Computed properties of Na2BiSbS3Se (Imm2)

This crystal was built from Na2Bi2S3Se (Imm2; itself made from NaBiS2 by substitution) by making a 1 + 1 superlattice of Bi and Sb (001) planes ({001} on the underlying tetragonal axes).

The geometry is from PBE (VASP, 450 eV cutoff) under symmetry constraints. Single-point runs followed with the hybrid HSE06@PBE (GPAW). Values from the machine-learned potential PET-OMAD-S follow a separate relaxation.

Computing times, on virtual CPUs of a shared server
Method | k-points | One run
PBE (VASP) | 5×5×5 | not given
mBJ (VASP) | 5×5×5 | not given
HSE06@PBE (GPAW) | 3×3×3 | 4.3 min on 2 CPUs
PET-OMAD-S | n/a | under 1 s on 1 CPU
One run is the wall time to compute the 8-atom cell from scratch, at fixed geometry with those k-points, plus any analysis of its bands, orbitals and charges, which differs between methods.

A machine-learned potential finds that this structure, once disturbed, distorts and gains at least 35 meV per atom. Spin-orbit coupling is left out of the properties listed below, though the crystal holds Bi. The formation energy's elemental references include the S8 molecule. In PBE, the valence edge lies off the points of symmetry and was only roughly located, which at times puts the hole mass 10% or more off.

data_Na2BiSbS3Se
_symmetry_space_group_name_H-M 'Imm2'
_symmetry_Int_Tables_number 44
_cell_length_a 5.662
_cell_length_b 5.728
_cell_length_c 11.873
_cell_angle_alpha 90
_cell_angle_beta 90
_cell_angle_gamma 90
loop_
_atom_site_label
_atom_site_fract_x
_atom_site_fract_y
_atom_site_fract_z
Na1 0 0 0.9975
Na2 0 0.5 0.2453
S1 0.5 0 0.4846
S2 0 0 0.7425
S3 0 0 0.2605
Se1 0.5 0 0.0116
Sb1 0.5 0 0.257
Bi1 0 0 0.5011

At 0 K, PET-OMAD-S finds it unstable, with imaginary vibration at the zone centre (down to 182i cm⁻¹).

Method | Band gap (eV) | Formation energy (eV/atom) | Volume per atom (Å³) | Harmonic-mean hole mass (m_e)
PBE | 0.36 | −0.663 | 24.06 | 0.09
HSE06@PBE | 0.61 | n/a | n/a | n/a
PET-OMAD-S | n/a | −0.684 | 23.07 | n/a

In PBE the gap is indirect; the valence edge is mainly S p and Sb s; the conduction edge is mainly Sb p and Bi p.